Ba2ZnCd (Imm2)

Ba2ZnCd was built from Ba2ZnAl (Imm2) by replacing Al by Cd.

The DFT code relaxed the cell in r2SCAN, with the DFT code's soft PAW datasets, plane waves to 500 eV, Gaussian smearing of 0.1 eV. A copy was also relaxed with the hybrid HSE06, PBEsol and the machine-learned potential PET-OMat-S.

Computing times, on virtual CPUs of a shared AMD EPYC server
Method | k-points | One run
r2SCAN | 10×10×10 | 3.3 min on 1 CPU
PBEsol | 10×10×10 | 2.1 min on 1 CPU
r2SCAN+SOC | 10×10×10 | 2.7 min on 2 CPUs
HSE12s+SOC | 8×8×8 | 7.8 min on 16 CPUs
HSE06 | 8×8×8 | 2 min on 8 CPUs
PET-OMat-S | n/a | under 1 s on 1 CPU
One run is the wall time to compute the 4-atom cell from scratch, at fixed geometry with those k-points, plus any analysis of its bands, orbitals and charges, which differs between methods.

The Fermi velocity is from interpolated bands, which at times puts it 10 to 20% too low. HSE06 tends to make a metal's bands too wide and its moments too large, so a GGA is often nearer to measurement. The density of states is a broadened average over interpolated bands, and can be 20% or more from the value at the Fermi level itself.

The crystal is orthorhombic, Imm2 (No. 44), with a = 4.052 Å, b = 5.851 Å, c = 11.584 Å. Its sites are Cd 2b (0, 1/2, 0.2250); Zn 2a (0, 0, 0.5679); Ba 2a (0, 0, 0.0014), 2b (1/2, 0, 0.3158).

Property | r2SCAN | HSE06 | PBEsol | PET-OMat-S
Formation energy (eV/atom) | −0.203 | −0.172 | −0.177 | −0.185
Volume per atom (Å³) | 34.33 | 35.65 | 32.22 | 35.63
Bulk modulus (GPa) | n/a | n/a | n/a | 18
Density of states at E_F (states/eV per atom) | 0.91 | 0.79 | 0.92 | n/a
Mean Fermi velocity (10⁵ m/s) | 3.9 | 4.3 | 3.7 | n/a

It has no band gap in r2SCAN, and the states at the Fermi level are mainly Ba d and Ba s. It has none in HSE12s+SOC or HSE06 either.

At 0 K, PET-OMat-S finds no imaginary vibration in a supercell of 64 atoms.